Relaxed structures: SrSi2

Films of SrSi2 with (110) faces were cut to different thicknesses. Each has the bulk's composition, and bare surfaces. The in-plane lattice was held at the bulk's, and all atoms relaxed.

SrSi2 (I41/amd), relaxed in LDA (VASP):
{"group": "I4_1/amd", "origin": 2, "cell": {"a": 4.348, "c": 13.664}, "sites": [["Si", "8e", 0, 0.25, 0.7906], ["Sr", "4b", 0, 0.25, 0.375]]}

The (110) surface of SrSi2 (I41/amd), 4.6 Å film, relaxed in LDA (VASP):
9
Lattice="6.1487 0 0 -3.0744 6.8318 0 0 0 16.0744" pbc="T T F"
Sr 0 0 6.378
Si 2.978 1.137 6.719
Si 0.096 5.694 6.719
Si 4.612 2.235 8.037
Sr 1.537 3.416 8.037
Si -1.537 4.596 8.037
Si 0.096 1.137 9.356
Si 2.978 5.694 9.356
Sr 3.074 0 9.696

The (110) surface of SrSi2 (I41/amd), 6.1 Å film, relaxed in LDA (VASP):
12
Lattice="6.1487 0 0 -3.0744 6.8318 0 0 0 17.6115" pbc="T T F"
Sr 0 0 6.461
Si 3.017 1.144 6.635
Si 0.057 5.688 6.635
Si 4.581 2.241 8.039
Sr 1.537 3.416 7.956
Si -1.507 4.591 8.039
Si 0.03 1.175 9.573
Si 3.044 5.657 9.573
Sr 3.074 0 9.656
Si 1.594 2.272 10.977
Si 1.48 4.56 10.977
Sr -1.537 3.416 11.151

The (110) surface of SrSi2 (I41/amd), 7.7 Å film, relaxed in LDA (VASP):
15
Lattice="6.1487 0 0 -3.0744 6.8318 0 0 0 19.1487" pbc="T T F"
Sr 0 0 6.459
Si 3.012 1.141 6.638
Si 0.063 5.691 6.638
Si 4.628 2.258 7.98
Sr 1.537 3.416 8.039
Si -1.553 4.573 7.98
Sr 3.074 0 9.574
Si 0 1.161 9.574
Si 3.074 5.671 9.574
Sr -1.537 3.416 11.109
Si 1.521 2.258 11.168
Si 1.553 4.573 11.168
Si 3.137 1.141 12.51
Si -0.062 5.691 12.51
Sr 0 0 12.69
